Relaxed structures: TiSn3Se8

A uniaxial stress strained a sheet of TiSn3Se8 in its plane, at right angles to a shortest lattice vector. Positive strain is tensile. The atoms and the rest of the lattice relaxed, so that the only stress is the imposed one.

A sheet of TiSn3Se8, relaxed in HSE06:
12
Lattice="0 3.7575 0 -13.122 0 0 0 0 16.2501" pbc="T T F"
Se -1.093 1.879 6.545
Se -10.887 0 6.574
Se -4.474 0 6.577
Se -7.538 1.879 6.636
Ti -6.561 0 8.125
Sn 0 0 8.125
Sn -3.326 1.879 8.1
Sn -9.796 1.879 8.15
Se -5.584 1.879 9.614
Se -8.648 0 9.673
Se -2.235 0 9.676
Se -12.029 1.879 9.706

A sheet of TiSn3Se8, relaxed in r2SCAN:
12
Lattice="0 3.7701 0 -13.1796 0 0 0 0 16.2501" pbc="T T F"
Se -1.096 1.885 6.534
Se -10.939 0 6.562
Se -4.492 0 6.571
Se -7.577 1.885 6.635
Ti -6.59 0 8.125
Sn 0 0 8.125
Sn -3.337 1.885 8.1
Sn -9.843 1.885 8.15
Se -5.603 1.885 9.615
Se -8.688 0 9.679
Se -2.241 0 9.688
Se -12.083 1.885 9.716

A sheet of TiSn3Se8, -0.75% uniaxial strain in its plane, at right angles to a shortest lattice vector, relaxed in HSE06:
12
Lattice="0 3.764 0 -13.0241 0 0 0 0 16.2501" pbc="T T F"
Se -1.085 1.882 6.541
Se -10.804 0 6.57
Se -4.44 0 6.572
Se -7.48 1.882 6.631
Ti -6.512 0 8.125
Sn 0 0 8.125
Sn -9.721 1.882 8.149
Sn -3.303 1.882 8.101
Se -5.544 1.882 9.619
Se -8.584 0 9.678
Se -2.22 0 9.681
Se -11.939 1.882 9.709

A sheet of TiSn3Se8, -0.75% uniaxial strain in its plane, at right angles to a shortest lattice vector, relaxed in PBEsol:
12
Lattice="0 3.7101 0 -13.0149 0 0 0 0 16.2501" pbc="T T F"
Se -10.825 0 6.525
Se -1.094 1.855 6.519
Se -4.477 0 6.565
Se -7.47 1.855 6.61
Ti -6.507 0 8.125
Sn 0 0 8.125
Sn -9.722 1.855 8.126
Sn -3.293 1.855 8.124
Se -5.545 1.855 9.64
Se -8.538 0 9.685
Se -2.19 0 9.725
Se -11.921 1.855 9.731

A sheet of TiSn3Se8, -0.75% uniaxial strain in its plane, at right angles to a shortest lattice vector, relaxed in r2SCAN:
12
Lattice="0 3.777 0 -13.0816 0 0 0 0 16.2501" pbc="T T F"
Se -1.088 1.889 6.531
Se -10.855 0 6.559
Se -4.458 0 6.566
Se -7.518 1.889 6.63
Ti -6.541 0 8.125
Sn 0 0 8.125
Sn -9.767 1.889 8.149
Sn -3.314 1.889 8.101
Se -5.563 1.889 9.62
Se -8.624 0 9.684
Se -2.226 0 9.691
Se -11.993 1.889 9.719

A sheet of TiSn3Se8, +0.75% uniaxial strain in its plane, at right angles to a shortest lattice vector, relaxed in HSE06:
12
Lattice="0 3.7518 0 -13.2209 0 0 0 0 16.2501" pbc="T T F"
Se -1.1 1.876 6.548
Se -10.969 0 6.578
Se -4.507 0 6.582
Se -7.596 1.876 6.642
Ti -6.61 0 8.125
Sn 0 0 8.125
Sn -3.349 1.876 8.098
Sn -9.872 1.876 8.152
Se -5.625 1.876 9.608
Se -8.714 0 9.668
Se -2.252 0 9.672
Se -12.12 1.876 9.702

A sheet of TiSn3Se8, +0.75% uniaxial strain in its plane, at right angles to a shortest lattice vector, relaxed in PBEsol:
12
Lattice="0 3.693 0 -13.2116 0 0 0 0 16.2501" pbc="T T F"
Se -10.998 0 6.528
Se -1.114 1.847 6.526
Se -4.55 0 6.579
Se -7.59 1.847 6.618
Ti -6.606 0 8.125
Sn 0 0 8.125
Sn -9.877 1.847 8.123
Sn -3.335 1.847 8.128
Se -5.622 1.847 9.632
Se -8.661 0 9.671
Se -2.213 0 9.723
Se -12.098 1.847 9.724

A sheet of TiSn3Se8, +0.75% uniaxial strain in its plane, at right angles to a shortest lattice vector, relaxed in r2SCAN:
12
Lattice="0 3.7634 0 -13.2794 0 0 0 0 16.2501" pbc="T T F"
Se -1.105 1.882 6.538
Se -11.024 0 6.564
Se -4.526 0 6.577
Se -7.636 1.882 6.64
Ti -6.64 0 8.125
Sn 0 0 8.125
Sn -9.92 1.882 8.149
Sn -3.359 1.882 8.101
Se -5.643 1.882 9.61
Se -8.753 0 9.673
Se -2.256 0 9.686
Se -12.174 1.882 9.712

A sheet of TiSn3Se8, +1.5% uniaxial strain in its plane, at right angles to a shortest lattice vector, relaxed in HSE06:
12
Lattice="0 3.7466 0 -13.3193 0 0 0 0 16.2501" pbc="T T F"
Se -11.051 0 6.582
Se -4.539 0 6.588
Se -7.653 1.873 6.648
Se -1.108 1.873 6.551
Ti -6.66 0 8.125
Sn 0 0 8.125
Sn -3.371 1.873 8.097
Sn -9.948 1.873 8.153
Se -5.666 1.873 9.603
Se -8.78 0 9.662
Se -2.268 0 9.668
Se -12.211 1.873 9.699

A sheet of TiSn3Se8, +1.5% uniaxial strain in its plane, at right angles to a shortest lattice vector, relaxed in PBEsol:
12
Lattice="0 3.6852 0 -13.3099 0 0 0 0 16.2501" pbc="T T F"
Se -11.084 0 6.529
Se -1.123 1.843 6.529
Se -4.587 0 6.586
Se -7.649 1.843 6.622
Ti -6.655 0 8.125
Sn 0 0 8.125
Sn -9.954 1.843 8.122
Sn -3.356 1.843 8.128
Se -5.661 1.843 9.628
Se -8.723 0 9.664
Se -2.225 0 9.721
Se -12.187 1.843 9.721

A sheet of TiSn3Se8, +1.5% uniaxial strain in its plane, at right angles to a shortest lattice vector, relaxed in r2SCAN:
12
Lattice="0 3.7572 0 -13.3782 0 0 0 0 16.2501" pbc="T T F"
Se -1.113 1.879 6.541
Se -11.108 0 6.567
Se -4.559 0 6.584
Se -7.694 1.879 6.645
Ti -6.689 0 8.125
Sn 0 0 8.125
Sn -9.997 1.879 8.148
Sn -3.381 1.879 8.102
Se -5.684 1.879 9.605
Se -8.819 0 9.666
Se -2.27 0 9.683
Se -12.265 1.879 9.709

A sheet of TiSn3Se8, +1.5% uniaxial strain in its plane, at right angles to a shortest lattice vector, other dimensions held, relaxed in HSE06:
12
Lattice="0 3.757 0 -13.3193 0 0 0 0 16.2501" pbc="T T F"
Se -11.051 0 6.583
Se -4.538 0 6.59
Se -7.653 1.879 6.649
Se -1.108 1.879 6.554
Ti -6.66 0 8.125
Sn 0 0 8.125
Sn -3.372 1.879 8.099
Sn -9.948 1.879 8.151
Se -5.667 1.879 9.601
Se -8.781 0 9.66
Se -2.268 0 9.667
Se -12.211 1.879 9.697

A sheet of TiSn3Se8, +1.5% uniaxial strain in its plane, at right angles to a shortest lattice vector, other dimensions held, relaxed in PBEsol:
12
Lattice="0 3.7016 0 -13.3099 0 0 0 0 16.2501" pbc="T T F"
Se -11.082 0 6.533
Se -1.121 1.851 6.532
Se -4.584 0 6.589
Se -7.647 1.851 6.625
Ti -6.655 0 8.125
Sn 0 0 8.125
Sn -9.953 1.851 8.122
Sn -3.357 1.851 8.129
Se -5.663 1.851 9.625
Se -8.726 0 9.661
Se -2.228 0 9.718
Se -12.188 1.851 9.718

A sheet of TiSn3Se8, +1.5% uniaxial strain in its plane, at right angles to a shortest lattice vector, other dimensions held, relaxed in r2SCAN:
12
Lattice="0 3.7698 0 -13.3782 0 0 0 0 16.2501" pbc="T T F"
Se -1.113 1.885 6.543
Se -11.107 0 6.569
Se -4.558 0 6.586
Se -7.693 1.885 6.647
Ti -6.689 0 8.125
Sn 0 0 8.125
Sn -9.996 1.885 8.148
Sn -3.382 1.885 8.102
Se -5.685 1.885 9.603
Se -8.82 0 9.664
Se -2.271 0 9.681
Se -12.266 1.885 9.707
